Relaxed structures: In2Ga2P3As

In In2Ga2P3As, one P atom in 12 (next to 3 Ga and 1 In) was replaced by Si or Se. All runs used one cell of 32 atoms, in which the atoms and the lattice relaxed.

In2Ga2P3As (R3m), relaxed in r2SCAN (VASP):
{"group": "R3m", "cell": {"a": 4.045, "c": 39.912}, "sites": [["As", "3a", 0, 0, 0.943], ["Ga", "3a", 0, 0, 0.0041], ["Ga", "3a", 0, 0, 0.7479], ["In", "3a", 0, 0, 0.2502], ["In", "3a", 0, 0, 0.4967], ["P", "3a", 0, 0, 0.1867], ["P", "3a", 0, 0, 0.4327], ["P", "3a", 0, 0, 0.6887]]}

In2Ga2P3As (R3m), relaxed in PBEsol (VASP):
{"group": "R3m", "cell": {"a": 4.034, "c": 39.784}, "sites": [["As", "3a", 0, 0, 0.943], ["Ga", "3a", 0, 0, 0.0042], ["Ga", "3a", 0, 0, 0.7481], ["In", "3a", 0, 0, 0.2501], ["In", "3a", 0, 0, 0.4967], ["P", "3a", 0, 0, 0.1866], ["P", "3a", 0, 0, 0.4327], ["P", "3a", 0, 0, 0.6887]]}

Si substituting for P (next to 3 Ga and 1 In) in In2Ga2P3As (R3m), 1 in 12, relaxed in r2SCAN (VASP):
{"group": "R3m", "cell": {"a": 8.073, "c": 40.193}, "sites": [["As", "3a", 0, 0, 0.4434], ["As", "9b", 0.0001, 0.5001, 0.4435], ["Ga", "3a", 0, 0, 0.2484], ["Ga", "3a", 0, 0, 0.5042], ["Ga", "9b", 0.0011, 0.5005, 0.5048], ["Ga", "9b", 0.1683, 0.3365, 0.5817], ["In", "3a", 0, 0, 0.7492], ["In", "3a", 0, 0, 0.9957], ["In", "9b", 0.0013, 0.5006, 0.9959], ["In", "9b", 0.167, 0.334, 0.0828], ["P", "3a", 0, 0, 0.189], ["P", "3a", 0, 0, 0.6864], ["P", "9b", 0.0002, 0.5001, 0.6871], ["P", "9b", 0.0025, 0.5013, 0.1889], ["P", "9b", 0.1675, 0.3351, 0.2657], ["Si", "3a", 0, 0, 0.9326]]}

Si substituting for P (next to 3 Ga and 1 In) in In2Ga2P3As (R3m), 1 in 12, relaxed in PBEsol (VASP):
{"group": "R3m", "cell": {"a": 8.044, "c": 40.067}, "sites": [["As", "3a", 0, 0, 0.4435], ["As", "9b", 0.0001, 0.5001, 0.4436], ["Ga", "3a", 0, 0, 0.2485], ["Ga", "3a", 0, 0, 0.5044], ["Ga", "9b", 0.0012, 0.5006, 0.505], ["Ga", "9b", 0.1681, 0.3363, 0.5819], ["In", "3a", 0, 0, 0.749], ["In", "3a", 0, 0, 0.9955], ["In", "9b", 0.0014, 0.5007, 0.9958], ["In", "9b", 0.167, 0.3341, 0.0826], ["P", "3a", 0, 0, 0.1891], ["P", "3a", 0, 0, 0.6862], ["P", "9b", 0.0004, 0.5002, 0.6869], ["P", "9b", 0.0026, 0.5013, 0.189], ["P", "9b", 0.1676, 0.3352, 0.2656], ["Si", "3a", 0, 0, 0.9324]]}

Se substituting for P (next to 3 Ga and 1 In) in In2Ga2P3As (R3m), 1 in 12, relaxed in r2SCAN (VASP):
{"group": "R3m", "cell": {"a": 8.172, "c": 39.884}, "sites": [["As", "3a", 0, 0, 0.4424], ["As", "9b", 0.167, 0.3341, 0.7763], ["Ga", "3a", 0, 0, 0.2479], ["Ga", "3a", 0, 0, 0.5037], ["Ga", "9b", 0.0236, 0.5118, 0.2467], ["Ga", "9b", 0.1674, 0.3348, 0.8379], ["In", "3a", 0, 0, 0], ["In", "3a", 0, 0, 0.7512], ["In", "9b", 0.0002, 0.5001, 0.7506], ["In", "9b", 0.1681, 0.3362, 0.3303], ["P", "3a", 0, 0, 0.1886], ["P", "3a", 0, 0, 0.6873], ["P", "9b", 0.0009, 0.5005, 0.1879], ["P", "9b", 0.1669, 0.3337, 0.2661], ["P", "9b", 0.1682, 0.3363, 0.0199], ["Se", "3a", 0, 0, 0.9323]]}

Se substituting for P (next to 3 Ga and 1 In) in In2Ga2P3As (R3m), 1 in 12, relaxed in PBEsol (VASP):
{"group": "R3m", "cell": {"a": 8.144, "c": 39.765}, "sites": [["As", "3a", 0, 0, 0.4425], ["As", "9b", 0.167, 0.3341, 0.7763], ["Ga", "3a", 0, 0, 0.2479], ["Ga", "3a", 0, 0, 0.504], ["Ga", "9b", 0.0233, 0.5117, 0.2467], ["Ga", "9b", 0.1674, 0.3348, 0.838], ["In", "3a", 0, 0, 0], ["In", "3a", 0, 0, 0.751], ["In", "9b", 0.0002, 0.5001, 0.7504], ["In", "9b", 0.1681, 0.3362, 0.3302], ["P", "3a", 0, 0, 0.1885], ["P", "3a", 0, 0, 0.6872], ["P", "9b", 0.0005, 0.5002, 0.9328], ["P", "9b", 0.0006, 0.5003, 0.1879], ["P", "9b", 0.1683, 0.3366, 0.0198], ["Se", "3a", 0, 0, 0.9322]]}
